Computed properties of NbGeP (P4/nmm)

NbGeP was built from TaSiP (P4/nmm) by replacing Si by Ge, then replacing Ta by Nb.

The geometry is from r2SCAN (our DFT code, 500 eV cutoff) under symmetry constraints. Single-point runs followed with RPA@r2SCAN (VASP). Values from the hybrid HSE06 (our DFT code) and PBEsol (our DFT code) follow a separate relaxation.

Computing times, on virtual CPUs of a shared AMD EPYC server
Method | k-points | One run
r2SCAN (our DFT code) | 10×10×5 | 49 s on 1 CPU
PBEsol (our DFT code) | 10×10×5 | 42 s on 1 CPU
revTPSS (VASP) | 10×10×5 | not given
HSE06 (our DFT code) | 8×8×4 | 1.9 min on 2 CPUs
HISS (our DFT code) | 8×8×4 | 1.7 min on 2 CPUs
RPA@r2SCAN (VASP) | n/a | not given
PBEsol+DMFT (w2dynamics) | 14×14×6 | not given
One run is the wall time to compute the 6-atom cell from scratch, at fixed geometry with those k-points, plus any analysis of its bands, orbitals and charges, which differs between methods. The RPA's time for a cell covers about twenty starts of its program, on the primitive cell and several k-meshes, which count as one run. DMFT's k-points and times are for primitive cells, which can have fewer atoms, and one run covers its bands and all the iterations of its loop.

The formation energy's elemental references include orthorhombic P. The RPA's numerical error is about 5 meV per atom in a crystal with a clear gap and 15 in one without, or at times three times that, so it doesn't resolve smaller differences. HSE06 tends to make a metal's bands too wide and its moments too large, so a GGA is often nearer to measurement. The density of states is a broadened average over interpolated bands, and can be 20% or more from the value at the Fermi level itself.

The crystal is tetragonal, P4/nmm (No. 129, origin choice 1), with a = 3.507 Å, c = 7.816 Å. Its sites are Ge 2a (0, 0, 0); P 2c (0, 1/2, 0.394); Nb 2c (1/2, 0, 0.271).

At 0 K, r2SCAN finds no imaginary vibration at the zone centre.

Property | Method and value
Formation energy (eV/atom) | r2SCAN gives −0.567, HSE06 gives −0.618, PBEsol gives −0.613, RPA@r2SCAN gives −0.567
Volume per atom (Å³) | r2SCAN gives 16.02, HSE06 gives 15.75, PBEsol gives 15.63
Bulk modulus (GPa) | HSE06 gives 172, PBEsol gives 168
Density of states at E_F (states/eV per atom) | r2SCAN gives 0.26, HSE06 gives 0.21, PBEsol gives 0.27
Shear modulus (GPa) | HSE06 gives 112, PBEsol gives 85
Debye temperature from elasticity (K) | HSE06 gives 529, PBEsol gives 464
Highest phonon at Γ (cm⁻¹) | r2SCAN gives 370, HSE06 gives 388, PBEsol gives 370

It has no band gap in r2SCAN, and the states at the Fermi level are mainly Nb d. It has none in HSE06 or HISS either. Dynamical mean-field theory (PBEsol+DMFT in w2dynamics; U = 3 eV and J = 0.48 eV on Nb d; a static U of 2 eV on P p) describes the paramagnet at 600 K. Such results depend on U and J, and some true Mott insulators stay metals. The paramagnet is a Fermi liquid. It has a mass enhancement of 1.1 and no large unscreened d moment.